Computed properties of LiAgAl2Se3Te (P1)

LiAgAl2Se3Te was built from Cu2Al2Se3Te (C2) by replacing Cu by Li, then replacing 50% of the Li by Ag in an ordered pattern.

Method
Our DFT code relaxed the cell in r2SCAN, with our DFT code's soft PAW datasets, plane waves to 500 eV, Gaussian smearing of 0.02 eV. That geometry also served for the hybrid HSE06 (our DFT code). A copy was also relaxed with PBEsol (our DFT code).

Computing times, on virtual CPUs of a shared AMD EPYC server
Method | k-points | One run
r2SCAN (our DFT code) | 5×5×5 | 2.5 min on 1 CPU
PBEsol (our DFT code) | 5×5×5 | 2 min on 1 CPU
MN15-L (VASP) | 5×5×5 | not given
r2SCAN+D3(BJ) (GPAW) | 5×5×5 | not given
HSE06 (our DFT code) | 3×3×3 | 71 s on 1 CPU
DD-r2SCANH (our DFT code) | 3×3×3 | 98 s on 1 CPU
One run is the wall time to compute the 8-atom cell from scratch, at fixed geometry with those k-points, plus any analysis of its bands, orbitals and charges, which differs between methods. One run of DD-r2SCANH (our DFT code) leaves out the run for its permittivity.

Spin-orbit coupling is left out of the properties listed below, though the crystal holds Te.

Structure
data_LiAgAl2Se3Te
_symmetry_space_group_name_H-M 'P1'
_symmetry_Int_Tables_number 1
_cell_length_a 5.992
_cell_length_b 6.119
_cell_length_c 6.935
_cell_angle_alpha 114.73
_cell_angle_beta 115.37
_cell_angle_gamma 90.28
loop_
_atom_site_label
_atom_site_fract_x
_atom_site_fract_y
_atom_site_fract_z
Al1 0.3936 0.6117 0.7407
Al2 0.6495 0.3889 0.2552
Ag1 0.8699 0.1278 0.7357
Li1 0.1276 0.8715 0.2752
Se1 0.7407 0.5083 0.003
Se2 0.0185 0.2837 0.4919
Se3 0.5077 0.7123 0.4903
Te1 0.2851 0.9958 0.008

Properties
Property | r2SCAN | HSE06 | PBEsol
Band gap (eV) | 2.43 | 2.89 | 1.87
Formation energy (eV/atom) | −0.908 | n/a | −0.727
Volume per atom (Å³) | 25.42 | n/a | 24.84
Mean static permittivity | 8.0 | n/a | 8.8
Bulk modulus (GPa) | n/a | n/a | 45

In r2SCAN the valence edge is mainly Te p and Se p.

Stability
At 0 K, r2SCAN finds no imaginary vibration at the zone centre.